Relaxed structures: Mg2Zn2S3Te

In Mg2Zn2S3Te at 4 GPa, every Mg atom was replaced by Be or Cd. Each began in the structure of Mg2Zn2S3Te, and the atoms and the lattice relaxed at 4 GPa within its symmetry.

Mg2Zn2S3Te (Amm2), at 4 GPa, relaxed in r2SCAN (our DFT code):
{"group": "Amm2", "cell": {"a": 3.931, "b": 7.973, "c": 11.241}, "sites": [["Mg", "2b", 0.5, 0, 0.5289], ["Mg", "2b", 0.5, 0, 0.9921], ["S", "2a", 0, 0, 0.8618], ["S", "4e", 0.5, 0.2398, 0.1299], ["Te", "2a", 0, 0, 0.3727], ["Zn", "4d", 0, 0.239, 0.7424]]}

Be2Zn2S3Te (Amm2), at 4 GPa, relaxed in r2SCAN (our DFT code):
{"group": "Amm2", "cell": {"a": 3.708, "b": 7.35, "c": 10.603}, "sites": [["Be", "2b", 0.5, 0, 0.5163], ["Be", "2b", 0.5, 0, 0.9998], ["S", "2a", 0, 0, 0.8917], ["S", "4e", 0.5, 0.2487, 0.6127], ["Te", "2a", 0, 0, 0.3844], ["Zn", "4d", 0, 0.23, 0.7412]]}

Be2Zn2S3Te (Amm2), at 4 GPa, relaxed in PBEsol (our DFT code):
{"group": "Amm2", "cell": {"a": 3.683, "b": 7.296, "c": 10.526}, "sites": [["Be", "2b", 0.5, 0, 0.5167], ["Be", "2b", 0.5, 0, 0.9999], ["S", "2a", 0, 0, 0.8922], ["S", "4e", 0.5, 0.2492, 0.6123], ["Te", "2a", 0, 0, 0.3847], ["Zn", "4d", 0, 0.2293, 0.7409]]}

Cd2Zn2S3Te (Amm2), at 4 GPa, relaxed in r2SCAN (our DFT code):
{"group": "Amm2", "cell": {"a": 3.977, "b": 8.076, "c": 11.523}, "sites": [["Cd", "2b", 0.5, 0, 0.5227], ["Cd", "2b", 0.5, 0, 0.9952], ["S", "2a", 0, 0, 0.8581], ["S", "4e", 0.5, 0.2421, 0.1368], ["Te", "2a", 0, 0, 0.3649], ["Zn", "4d", 0, 0.2358, 0.7428]]}

Cd2Zn2S3Te (Amm2), at 4 GPa, relaxed in PBEsol (our DFT code):
{"group": "Amm2", "cell": {"a": 3.948, "b": 8.018, "c": 11.417}, "sites": [["Cd", "2b", 0.5, 0, 0.5223], ["Cd", "2b", 0.5, 0, 0.9958], ["S", "2a", 0, 0, 0.8592], ["S", "4e", 0.5, 0.2422, 0.1366], ["Te", "2a", 0, 0, 0.3641], ["Zn", "4d", 0, 0.2347, 0.7427]]}

Cd2Zn2S3Te (Amm2), at 4 GPa, relaxed in LDA (CP2K):
{"group": "Amm2", "cell": {"a": 3.928, "b": 7.97, "c": 11.37}, "sites": [["Cd", "2b", 0.5, 0, 0.5218], ["Cd", "2b", 0.5, 0, 0.9958], ["S", "2a", 0, 0, 0.8585], ["S", "4e", 0.5, 0.2425, 0.1375], ["Te", "2a", 0, 0, 0.3638], ["Zn", "4d", 0, 0.2346, 0.7426]]}
